Computed properties of KTlZn2As2 (P-3m1)

This crystal was modelled from RbTlZn2Sb2 (P-3m1) by replacing Sb by P, then replacing Rb by K, then replacing P by As.

How was it computed?
VASP relaxed the cell in r2SCAN, with PBE PAW potentials (K_sv, Zn, As, Tl_d), a 450 eV cutoff, Gaussian smearing of 0.1 eV. That geometry also served for the hybrid HSE06 (VASP). A copy was also relaxed with PBEsol (GPAW) and the machine-learned potential SevenNet-l3i5.

Computing times, on virtual CPUs of a shared Intel Xeon server
Method | k-points | One run
r2SCAN (VASP) | 10×10×4 | not given
r2SCAN (GPAW) | 10×10×4 | 10 min on 4 CPUs
PBEsol (GPAW) | 10×10×4 | 4.4 min on 2 CPUs
SCAN (GPAW) | 10×10×4 | 6.5 min on 6 CPUs
r2SCAN-L (VASP) | 10×10×4 | not given
HSE06 (VASP) | 10×10×4 | not given
DD-r2SCANH (VASP) | 6×6×2 | not given
SevenNet-l3i5 | n/a | 1.8 s on 1 CPU
One run is the wall time to compute the 6-atom cell from scratch, at fixed geometry with those k-points, plus any analysis of its bands, orbitals and charges, which differs between methods. HSE06 (VASP) takes its exact exchange from every second k-point along each axis. One run of DD-r2SCANH (VASP) leaves out the run for its permittivity.

Spin-orbit coupling is left out of the properties listed below, though the crystal holds Tl.

Where are the atoms?
Trigonal, P-3m1 (No. 164), with a = 4.193 Å, c = 10.191 Å
Zn 2d (1/3, 2/3, 0.2593)
K 1a (0, 0, 0)
As 2d (2/3, 1/3, 0.2491)
Tl 1b (0, 0, 1/2)

What is known of its stability?
At 0 K, SevenNet-l3i5 finds a vibration that is very soft or unstable.

What does the calculation predict?
Band gap (eV): r2SCAN gives 0.88, HSE06 gives 1.20, PBEsol gives 0.41
Formation energy (eV/atom): r2SCAN gives −0.382, PBEsol gives −0.236, SevenNet-l3i5 gives −0.316
Volume per atom (Å³): r2SCAN gives 25.86, PBEsol gives 25.04, SevenNet-l3i5 gives 26.24
Bulk modulus (GPa): SevenNet-l3i5 gives 27
Harmonic-mean electron mass (m_e): r2SCAN gives 0.334, PBEsol gives 0.043
Harmonic-mean hole mass (m_e): r2SCAN gives 0.14, PBEsol gives 0.41

In r2SCAN the gap is indirect; the valence edge is mainly As p; the conduction edge is mainly Tl p, As p and Zn p.